Relaxed structures: Sr2TiGeO6

In Sr2TiGeO6, every Sr atom was replaced by Ca or Ba. Each began in the structure of Sr2TiGeO6, and the atoms and the lattice relaxed within its symmetry.

Sr2TiGeO6 (Fm-3m), relaxed in LDA (VASP):
{"group": "Fm-3m", "cell": {"a": 7.651}, "sites": [["Ge", "4b", 0, 0, 0.5], ["O", "24e", 0, 0, 0.2527], ["Sr", "8c", 0.25, 0.25, 0.25], ["Ti", "4a", 0, 0, 0]]}

Sr2TiGeO6 (Fm-3m), relaxed in r2SCAN (our DFT code):
{"group": "Fm-3m", "cell": {"a": 7.705}, "sites": [["Ge", "4b", 0, 0, 0.5], ["O", "24e", 0, 0, 0.2539], ["Sr", "8c", 0.25, 0.25, 0.25], ["Ti", "4a", 0, 0, 0]]}

Sr2TiGeO6 (Fm-3m), relaxed in OFR2 (VASP):
{"group": "Fm-3m", "cell": {"a": 7.703}, "sites": [["Ge", "4b", 0, 0, 0.5], ["O", "24e", 0, 0, 0.2534], ["Sr", "8c", 0.25, 0.25, 0.25], ["Ti", "4a", 0, 0, 0]]}

Ca2TiGeO6 (Fm-3m), unstable to distortion according to a learned potential, relaxed in LDA (VASP):
{"group": "Fm-3m", "cell": {"a": 7.535}, "sites": [["Ca", "8c", 0.25, 0.25, 0.25], ["Ge", "4b", 0, 0, 0.5], ["O", "24e", 0, 0, 0.2529], ["Ti", "4a", 0, 0, 0]]}

Ca2TiGeO6 (Fm-3m), unstable to distortion according to a learned potential, relaxed in r2SCAN (our DFT code):
{"group": "Fm-3m", "cell": {"a": 7.581}, "sites": [["Ca", "8c", 0.25, 0.25, 0.25], ["Ge", "4b", 0, 0, 0.5], ["O", "24e", 0, 0, 0.2541], ["Ti", "4a", 0, 0, 0]]}

Ca2TiGeO6 (Fm-3m), unstable to distortion according to a learned potential, relaxed in OFR2 (VASP):
{"group": "Fm-3m", "cell": {"a": 7.579}, "sites": [["Ca", "8c", 0.25, 0.25, 0.25], ["Ge", "4b", 0, 0, 0.5], ["O", "24e", 0, 0, 0.2536], ["Ti", "4a", 0, 0, 0]]}

Ba2TiGeO6 (Fm-3m), relaxed in LDA (VASP):
{"group": "Fm-3m", "cell": {"a": 7.82}, "sites": [["Ba", "8c", 0.25, 0.25, 0.25], ["Ge", "4b", 0, 0, 0.5], ["O", "24e", 0, 0, 0.2522], ["Ti", "4a", 0, 0, 0]]}

Ba2TiGeO6 (Fm-3m), relaxed in r2SCAN (our DFT code):
{"group": "Fm-3m", "cell": {"a": 7.901}, "sites": [["Ba", "8c", 0.25, 0.25, 0.25], ["Ge", "4b", 0, 0, 0.5], ["O", "24e", 0, 0, 0.2534], ["Ti", "4a", 0, 0, 0]]}

Ba2TiGeO6 (Fm-3m), relaxed in OFR2 (VASP):
{"group": "Fm-3m", "cell": {"a": 7.877}, "sites": [["Ba", "8c", 0.25, 0.25, 0.25], ["Ge", "4b", 0, 0, 0.5], ["O", "24e", 0, 0, 0.2528], ["Ti", "4a", 0, 0, 0]]}

Ba2TiGeO6 (Fm-3m), held on the lattice of Sr2TiGeO6, relaxed in PBEsol (our DFT code):
{"group": "Fm-3m", "cell": {"a": 7.688}, "sites": [["Ba", "8c", 0.25, 0.25, 0.25], ["Ge", "4b", 0, 0, 0.5], ["O", "24e", 0, 0, 0.2529], ["Ti", "4a", 0, 0, 0]]}

Ba2TiGeO6 (Fm-3m), held on the lattice of Sr2TiGeO6, relaxed in LDA (VASP):
{"group": "Fm-3m", "cell": {"a": 7.651}, "sites": [["Ba", "8c", 0.25, 0.25, 0.25], ["Ge", "4b", 0, 0, 0.5], ["O", "24e", 0, 0, 0.2523], ["Ti", "4a", 0, 0, 0]]}

Ba2TiGeO6 (Fm-3m), held on the lattice of Sr2TiGeO6, relaxed in r2SCAN (our DFT code):
{"group": "Fm-3m", "cell": {"a": 7.705}, "sites": [["Ba", "8c", 0.25, 0.25, 0.25], ["Ge", "4b", 0, 0, 0.5], ["O", "24e", 0, 0, 0.2536], ["Ti", "4a", 0, 0, 0]]}

Ba2TiGeO6 (Fm-3m), held on the lattice of Sr2TiGeO6, relaxed in OFR2 (VASP):
{"group": "Fm-3m", "cell": {"a": 7.703}, "sites": [["Ba", "8c", 0.25, 0.25, 0.25], ["Ge", "4b", 0, 0, 0.5], ["O", "24e", 0, 0, 0.253], ["Ti", "4a", 0, 0, 0]]}
